Computed properties of Zr5TiN6 (Pmmm)

The starting structure is that of ZrN (Fm-3m), with 1/6 of the Zr replaced by Ti in one ordered arrangement.

How was it computed?
Structure relaxed by r2SCAN in the program VASP. Relaxed separately: PBEsol (VASP) and the machine-learned potential PET-OMat-S.

Computing times, on virtual CPUs of a shared server
Method | k-points | One run
r2SCAN (VASP) | 10×7×3 | not given
r2SCAN (GPAW) | 10×7×3 | 11 min on 8 CPUs
PBEsol (VASP) | 10×7×3 | not given
rSCAN (VASP) | 10×7×3 | not given
PET-OMat-S | n/a | under 1 s on 1 CPU
One run is the wall time to compute the 12-atom cell from scratch, at fixed geometry with those k-points, plus any analysis of its bands, orbitals and charges, which differs between methods.

The density of states is a broadened average over interpolated bands, and can be 20% or more from the value at the Fermi level itself.

What does the calculation predict?
Property | r2SCAN | PBEsol | PET-OMat-S
Formation energy (eV/atom) | −1.960 | −1.939 | −1.783
Volume per atom (Å³) | 11.69 | 11.44 | 11.76
Bulk modulus (GPa) | n/a | n/a | 238
Density of states within 0.4 eV of E_F (states/eV per atom) | 0.35 | 0.35 | n/a

It has no band gap in r2SCAN, and the states at the Fermi level are mainly Zr d and Ti d.

What is known of its stability?
At 0 K, PET-OMat-S finds no imaginary vibration in a supercell of 48 atoms.

Where are the atoms?
The crystal is orthorhombic (Pmmm). Its primitive cell in extended XYZ format, in Å:
12
Lattice="-3.2052 0 0 0 -4.5431 0 0 0 9.636" pbc="T T T"
N 0 0 6.343
N -1.603 -2.272 8.004
N 0 0 0
N -1.603 -2.272 1.632
N 0 0 3.293
N -1.603 -2.272 4.818
Ti -1.603 0 4.818
Zr 0 -2.272 6.377
Zr -1.603 0 7.999
Zr 0 -2.272 0
Zr -1.603 0 1.637
Zr 0 -2.272 3.259